Crystal record: RuMnIr6 (P4/mmm)

This crystal was modelled from RuFeIr6 (P4/mmm) by replacing Fe by Mn.

How was it computed?
VASP relaxed the cell in PBEsol, with PBE PAW potentials (Mn_pv, Ru_pv, Ir), a 500 eV cutoff, Gaussian smearing of 0.1 eV. A copy was also relaxed with the machine-learned potential PET-OMat-S.

Computing times, on virtual CPUs of a shared Intel Xeon server
Method | k-points | One run
PBEsol (VASP) | 6×6×6 | not given
r2SCAN (VASP) | 6×6×6 | not given
v2-sregTM (VASP) | 6×6×6 | not given
PET-OMat-S | n/a | under 1 s on 1 CPU
PBEsol+DMFT (w2dynamics) | 12×12×6 | 14 min on 8 CPUs
One run is the wall time to compute the 16-atom cell from scratch, at fixed geometry with those k-points, plus any analysis of its bands, orbitals and charges, which differs between methods. DMFT's k-points and times are for primitive cells, which can have fewer atoms, and one run covers its bands and all the iterations of its loop.

The formation energy's elemental references include antiferromagnetic fcc Mn. The density of states is a broadened average over interpolated bands, and can be 20% or more from the value at the Fermi level itself. Bulk RuMnIr6 was computed with one antiparallel order, which can lower its symmetry. At its relaxed geometry under PBEsol, the parallel order ends about 25 meV per magnetic atom higher, and no other order was tried.

What does the calculation predict?
Formation energy (eV/atom): PBEsol gives −0.095, PET-OMat-S gives −0.110
Volume per atom (Å³): PBEsol gives 13.70, PET-OMat-S gives 14.17
Bulk modulus (GPa): PET-OMat-S gives 276
Density of states within 0.4 eV of E_F (states/eV per atom): PBEsol gives 0.90

It has no band gap in PBEsol, and the states at the Fermi level are mainly Ir d. Dynamical mean-field theory (PBEsol+DMFT in w2dynamics; U = 6 eV and J = 0.76 eV on Mn d; U = 4.7 eV and J = 0.62 eV on Ru d) describes the paramagnet at 600 K. Such results depend on U and J. The paramagnet is a bad metal, in which d electrons of Mn scatter too strongly to form quasiparticles, so it has no mass enhancement. It has unscreened d moments of up to 2.1 μB.

What is known of its stability?
At 0 K, PET-OMat-S finds no imaginary vibration in a supercell of 64 atoms.

Where are the atoms?
The crystal is tetragonal (P4/mmm). Its 16-atom cell in extended XYZ format, in Å:
16
Lattice="-3.7963 -3.7963 0 -3.7963 3.7963 0 -3.7963 0 -7.6042" pbc="T T T"
Mn 0 0 0
Mn -3.796 0 0
Ru -3.796 0 -3.802
Ru -7.593 0 -3.802
Ir -1.898 -1.898 0
Ir -5.694 -1.898 -3.802
Ir -7.593 -1.898 -5.707
Ir -3.796 1.898 -1.897
Ir -9.491 0 -5.707
Ir -1.898 0 -1.897
Ir -1.898 1.898 0
Ir -5.694 1.898 -3.802
Ir -7.593 1.898 -5.707
Ir -3.796 -1.898 -1.897
Ir -5.694 0 -5.707
Ir -5.694 0 -1.897